Relaxed structures: GaAlO3

In GaAlO3, every Ga atom was replaced by Sc or In. Each began in the structure of GaAlO3, and the atoms and the lattice relaxed within its symmetry.

InAlO3 (R3m), held on the lattice of GaAlO3, relaxed in PBE+D3(BJ) (VASP):
{"group": "R3m", "cell": {"a": 3.018, "c": 19.731}, "sites": [["Al", "3a", 0, 0, 0.8176], ["In", "3a", 0, 0, 0.326], ["O", "3a", 0, 0, 0.1829], ["O", "3a", 0, 0, 0.4268], ["O", "3a", 0, 0, 0.9437]]}
